Orthorhombic HfNbC2 from first principles

HfNbC2 was modelled from HfNbC2 (R-3m; itself made from HfC by substitution) by rearranging the Nb and Hf atoms into a pattern of space group Imma.

The geometry is from PBE (Quantum ESPRESSO, 45 Ry cutoff) under symmetry constraints. Values from the machine-learned potential MACE-MPA-0 follow a separate relaxation.

Computing times, on virtual CPUs of a shared server
Method | k-points | One run
PBE (Quantum ESPRESSO) | 6×6×6 | 5 min on 8 CPUs
MACE-MPA-0 | n/a | 1.2 s on 1 CPU
One run is the wall time to compute the 16-atom cell from scratch, at fixed geometry with those k-points, plus any analysis of its bands, orbitals and charges, which differs between methods.

The density of states is a broadened average over interpolated bands, and can be 20% or more from the value at the Fermi level itself. The formation energy's elemental references include diamond-cubic C. The k-mesh alone can make changes of about 3% in the density of states, so its trend here is hardly resolved.

The crystal is orthorhombic (Imma). Its primitive cell in POSCAR format:
HfNbC2
1.0
6.4522 0.0096 -0.0122
3.2266 -5.5784 -0.0072
-3.2398 1.8553 -5.2625
C Nb Hf
8 4 4
Direct
0.7575 0.7524 0.2624
0.758 0.2524 0.2629
0.2499 0.755 0.2599
0.2499 0.255 0.2599
0.755 0.2499 0.7548
0.755 0.7499 0.7548
0.2474 0.2524 0.7523
0.2468 0.7524 0.7517
0.0024 0.0024 0.5073
0.0024 0.5024 0.5073
0.5024 0.0024 0.5073
0.0024 0.5024 0.0073
0.5024 0.5024 0.5073
0.0024 0.0024 0.0073
0.5024 0.0024 0.0073
0.5024 0.5024 0.0073

Formation energy (eV/atom): PBE gives −0.815, MACE-MPA-0 gives −0.809
Volume per atom (Å³): PBE gives 11.86, MACE-MPA-0 gives 11.94
Bulk modulus (GPa): MACE-MPA-0 gives 303
Density of states within 0.4 eV of E_F (states/eV per atom): PBE gives 0.30

It has no band gap in PBE.

At 0 K, MACE-MPA-0 finds no imaginary vibration at the zone centre. In PBE another ordering, of space group Fd-3m, lies 9 meV/atom lower.